Relaxed structures: Cd3ZnSe3Te

One point defect at a time was put into Cd3ZnSe3Te: Zn vacancy; Se vacancy (site 1 of 3); Cd vacancy (site 3 of 3). The perfect cell has 32 atoms. Its lattice was held, and the atoms relaxed.

Cd3ZnSe3Te (Pmm2), relaxed in r2SCAN:
{"group": "Pmm2", "cell": {"a": 4.311, "b": 4.34, "c": 12.292}, "sites": [["Cd", "1a", 0, 0, 0.5054], ["Cd", "1d", 0.5, 0.5, 0.254], ["Cd", "1d", 0.5, 0.5, 0.7558], ["Se", "1b", 0, 0.5, 0.6297], ["Se", "1c", 0.5, 0, 0.379], ["Se", "1c", 0.5, 0, 0.881], ["Te", "1b", 0, 0.5, 0.1085], ["Zn", "1a", 0, 0, 0.9867]]}

A neutral Zn vacancy in Cd3ZnSe3Te (Pmm2), 32-atom cell, relaxed in r2SCAN:
{"group": "Fmm2", "cell": {"a": 8.681, "b": 17.243, "c": 24.583}, "sites": [["Cd", "4a", 0, 0, 0.2457], ["Cd", "4a", 0, 0, 0.7444], ["Cd", "8c", 0, 0.25, 0.7482], ["Cd", "16e", 0.2404, 0.127, 0.1201], ["Cd", "16e", 0.2496, 0.1198, 0.8738], ["Se", "8b", 0.25, 0.25, 0.1863], ["Se", "8c", 0, 0.122, 0.5603], ["Se", "8c", 0, 0.1234, 0.8105], ["Se", "8c", 0, 0.1236, 0.3113], ["Se", "8c", 0, 0.1303, 0.0559], ["Se", "8d", 0.2483, 0, 0.1829], ["Te", "8b", 0.25, 0.25, 0.4451], ["Te", "8d", 0.2329, 0, 0.9513], ["Zn", "4a", 0, 0, 0.5053], ["Zn", "8c", 0, 0.2461, 0.5092]]}

A neutral Zn vacancy in Cd3ZnSe3Te (Pmm2), 32-atom cell, relaxed in PBEsol:
{"group": "Fmm2", "cell": {"a": 8.61, "b": 17.108, "c": 24.358}, "sites": [["Cd", "4a", 0, 0, 0.2458], ["Cd", "4a", 0, 0, 0.7444], ["Cd", "8c", 0, 0.2499, 0.2485], ["Cd", "16e", 0.2394, 0.1271, 0.1198], ["Cd", "16e", 0.2494, 0.1186, 0.8744], ["Se", "8b", 0.25, 0.25, 0.1861], ["Se", "8c", 0, 0.1222, 0.5602], ["Se", "8c", 0, 0.1233, 0.8107], ["Se", "8c", 0, 0.1233, 0.3118], ["Se", "8c", 0, 0.1279, 0.0543], ["Se", "8d", 0.2482, 0, 0.1827], ["Te", "8b", 0.25, 0.25, 0.4448], ["Te", "8d", 0.2275, 0, 0.953], ["Zn", "4a", 0, 0, 0.5043], ["Zn", "8c", 0, 0.2464, 0.509]]}

A neutral Se vacancy (site 1 of 3) in Cd3ZnSe3Te (Pmm2), 32-atom cell, relaxed in r2SCAN:
{"group": "Fmm2", "cell": {"a": 8.681, "b": 17.243, "c": 24.583}, "sites": [["Cd", "8b", 0.25, 0.25, 0.0005], ["Cd", "8b", 0.25, 0.25, 0.2409], ["Cd", "8c", 0, 0.0837, 0.1345], ["Cd", "8c", 0, 0.1363, 0.6178], ["Cd", "8d", 0.2201, 0, 0.7507], ["Cd", "8d", 0.2463, 0, 0.4989], ["Se", "4a", 0, 0, 0.4333], ["Se", "4a", 0, 0, 0.6781], ["Se", "4a", 0, 0, 0.9347], ["Se", "8c", 0, 0.2346, 0.1801], ["Se", "8c", 0, 0.2493, 0.435], ["Se", "16e", 0.2395, 0.1237, 0.063], ["Te", "16e", 0.25, 0.1279, 0.8184], ["Zn", "8c", 0, 0.1248, 0.882], ["Zn", "8c", 0, 0.125, 0.3811]]}

A neutral Se vacancy (site 1 of 3) in Cd3ZnSe3Te (Pmm2), 32-atom cell, relaxed in PBEsol:
{"group": "Fmm2", "cell": {"a": 8.61, "b": 17.108, "c": 24.358}, "sites": [["Cd", "8b", 0.25, 0.25, 0.0007], ["Cd", "8b", 0.25, 0.25, 0.2412], ["Cd", "8c", 0, 0.0843, 0.1355], ["Cd", "8c", 0, 0.1358, 0.6179], ["Cd", "8d", 0.2252, 0, 0.7489], ["Cd", "8d", 0.2463, 0, 0.4991], ["Se", "4a", 0, 0, 0.4336], ["Se", "4a", 0, 0, 0.6776], ["Se", "4a", 0, 0, 0.9351], ["Se", "8c", 0, 0.2345, 0.18], ["Se", "8c", 0, 0.2495, 0.4351], ["Se", "16e", 0.2381, 0.1236, 0.0636], ["Te", "16e", 0.2498, 0.1275, 0.318], ["Zn", "8c", 0, 0.1243, 0.8816], ["Zn", "8c", 0, 0.125, 0.3809]]}

A neutral Cd vacancy (site 3 of 3) in Cd3ZnSe3Te (Pmm2), 32-atom cell, spin-polarized, relaxed in r2SCAN:
{"group": "Fmm2", "cell": {"a": 8.681, "b": 17.243, "c": 24.583}, "sites": [["Cd", "4a", 0, 0, 0.2449], ["Cd", "4a", 0, 0, 0.4966], ["Cd", "4a", 0, 0, 0.9969], ["Cd", "8c", 0, 0.2459, 0.7512], ["Cd", "8c", 0, 0.2492, 0.4964], ["Cd", "16e", 0.2387, 0.1249, 0.8683], ["Se", "8b", 0.25, 0.25, 0.1855], ["Se", "8b", 0.25, 0.25, 0.4344], ["Se", "8c", 0, 0.1145, 0.8044], ["Se", "8c", 0, 0.1246, 0.3105], ["Se", "8d", 0.2415, 0, 0.6878], ["Se", "8d", 0.2498, 0, 0.9349], ["Te", "8c", 0, 0.125, 0.5719], ["Te", "8c", 0, 0.1253, 0.0717], ["Zn", "16e", 0.2496, 0.1217, 0.136]]}

A neutral Cd vacancy (site 3 of 3) in Cd3ZnSe3Te (Pmm2), 32-atom cell, spin-polarized, relaxed in PBEsol:
{"group": "Fmm2", "cell": {"a": 8.61, "b": 17.108, "c": 24.358}, "sites": [["Cd", "4a", 0, 0, 0.2442], ["Cd", "4a", 0, 0, 0.497], ["Cd", "4a", 0, 0, 0.9969], ["Cd", "8c", 0, 0.2455, 0.7516], ["Cd", "8c", 0, 0.2495, 0.4966], ["Cd", "16e", 0.2379, 0.1249, 0.8681], ["Se", "8b", 0.25, 0.25, 0.1857], ["Se", "8b", 0.25, 0.25, 0.4341], ["Se", "8c", 0, 0.1123, 0.8033], ["Se", "8c", 0, 0.1246, 0.3104], ["Se", "8d", 0.2375, 0, 0.6891], ["Se", "8d", 0.25, 0, 0.9348], ["Te", "8c", 0, 0.125, 0.0718], ["Te", "8c", 0, 0.1252, 0.5718], ["Zn", "16e", 0.2496, 0.1213, 0.1361]]}
